Computed properties of Ti4TaW3C4 (Cm)

The starting structure is that of Ti2C (Fd-3m), with 3/8 of the Ti replaced by W and 1/8 of the Ti replaced by Ta in one ordered arrangement.

Method
The geometry is from r2SCAN (VASP, 520 eV cutoff) under symmetry constraints. Values from PBEsol (VASP) and the machine-learned potential PET-MAD-S 1.6 follow a separate relaxation.

Computing times, on virtual CPUs of a shared server
Method | k-points | One run
r2SCAN (VASP) | 7×7×7 | not given
r2SCAN (GPAW) | 7×7×7 | 18 min on 8 CPUs
PBEsol (VASP) | 7×7×7 | not given
PET-MAD-S 1.6 | n/a | under 1 s on 1 CPU
One run is the wall time to compute the 12-atom cell from scratch, at fixed geometry with those k-points, plus any analysis of its bands, orbitals and charges, which differs between methods.

The density of states is a broadened average over interpolated bands, and can be 20% or more from the value at the Fermi level itself. The formation energy's elemental references include diamond-cubic C.

Structure
data_Ti4TaW3C4
_symmetry_space_group_name_H-M 'Cm'
_symmetry_Int_Tables_number 8
_cell_length_a 10.578
_cell_length_b 5.9
_cell_length_c 5.958
_cell_angle_alpha 90
_cell_angle_beta 124.2
_cell_angle_gamma 90
loop_
_atom_site_label
_atom_site_fract_x
_atom_site_fract_y
_atom_site_fract_z
C1 0.8722 0 0.6222
C2 0.1247 0.2518 0.1269
C3 0.8747 0 0.1251
Ti1 0.3818 0.2522 0.8794
Ti2 0.6322 0 0.8885
Ti3 0.6313 0 0.3818
Ta1 0.1203 0 0.8558
W1 0.1182 0 0.3743
W2 0.369 0.2361 0.3698

Properties
Formation energy (eV/atom): r2SCAN gives −0.499, PBEsol gives −0.479, PET-MAD-S 1.6 gives −0.571
Volume per atom (Å³): r2SCAN gives 12.81, PBEsol gives 12.57, PET-MAD-S 1.6 gives 12.71
Bulk modulus (GPa): PET-MAD-S 1.6 gives 225
Density of states within 0.4 eV of E_F (states/eV per atom): r2SCAN gives 0.60, PBEsol gives 0.66

It has no band gap in r2SCAN, and the states at the Fermi level are mainly Ti d and W d.

Stability
At 0 K, PET-MAD-S 1.6 finds no imaginary vibration at the zone centre.